Relaxed structures: Li4BaN2

Biaxial strain was applied to Li4BaN2 in the (110) plane. Positive strain is tensile. Indices refer to the conventional cell of the ordered crystal (I41/amd). The atoms and the rest of the lattice relaxed, so that the only stress is the imposed one.

Li4BaN2 (I41/amd), -0.5% biaxial strain in the (110) plane, relaxed in PBEsol (VASP):
{"group": "Fddd", "origin": 2, "cell": {"a": 5.394, "b": 5.448, "c": 27.891}, "sites": [["Ba", "8a", 0.125, 0.125, 0.125], ["Li", "16g", 0.125, 0.125, 0.0211], ["Li", "16g", 0.125, 0.125, 0.5489], ["N", "16g", 0.125, 0.125, 0.3037]]}

Li4BaN2 (I41/amd), +0.5% biaxial strain in the (110) plane, relaxed in PBEsol (VASP):
{"group": "Fddd", "origin": 2, "cell": {"a": 5.395, "b": 5.448, "c": 28.172}, "sites": [["Ba", "8a", 0.125, 0.125, 0.125], ["Li", "16g", 0.125, 0.125, 0.0212], ["Li", "16g", 0.125, 0.125, 0.549], ["N", "16g", 0.125, 0.125, 0.3037]]}

Li4BaN2 (I41/amd), +1% biaxial strain in the (110) plane, relaxed in PBEsol (VASP):
{"group": "Fddd", "origin": 2, "cell": {"a": 5.368, "b": 5.476, "c": 28.312}, "sites": [["Ba", "8a", 0.125, 0.125, 0.125], ["Li", "16g", 0.125, 0.125, 0.0213], ["Li", "16g", 0.125, 0.125, 0.549], ["N", "16g", 0.125, 0.125, 0.3037]]}

Li4BaN2 (I41/amd), +1% biaxial strain in the (110) plane, other dimensions held, relaxed in PBEsol (VASP):
{"group": "Fddd", "origin": 2, "cell": {"a": 5.421, "b": 5.476, "c": 28.312}, "sites": [["Ba", "8a", 0.125, 0.125, 0.125], ["Li", "16g", 0.125, 0.125, 0.0212], ["Li", "16g", 0.125, 0.125, 0.5491], ["N", "16g", 0.125, 0.125, 0.3037]]}
